Relaxed structures: YTaO4

Hydrostatic pressure was applied to YTaO4. The atoms and the lattice relaxed at each pressure.

YTaO4 (P-4m2), at 12 GPa, relaxed in PBEsol (GPAW):
{"group": "P-4m2", "cell": {"a": 3.504, "c": 5.182}, "sites": [["O", "2g", 0, 0.5, 0.2435], ["O", "2g", 0, 0.5, 0.6963], ["Ta", "1c", 0.5, 0.5, 0.5], ["Y", "1a", 0, 0, 0]]}
